Relaxed structures: Au2S

In Au2S, every Au atom was replaced by Ag or Hg. Each began in the structure of Au2S, and the atoms and the lattice relaxed within its symmetry.

Ag2S (Pn-3m), relaxed in PW91 (GPAW):
{"group": "Pn-3m", "origin": 2, "cell": {"a": 5.436}, "sites": [["Ag", "4c", 0, 0, 0.5], ["S", "2a", 0.25, 0.25, 0.25]]}

Hg2S (Pn-3m), unstable to distortion according to a learned potential, relaxed in PBEsol (VASP):
{"group": "Pn-3m", "origin": 2, "cell": {"a": 5.975}, "sites": [["Hg", "4c", 0, 0, 0.5], ["S", "2a", 0.25, 0.25, 0.25]]}

Hg2S (Pn-3m), unstable to distortion according to a learned potential, relaxed in PW91 (GPAW):
{"group": "Pn-3m", "origin": 2, "cell": {"a": 6.165}, "sites": [["Hg", "4c", 0, 0, 0.5], ["S", "2a", 0.25, 0.25, 0.25]]}
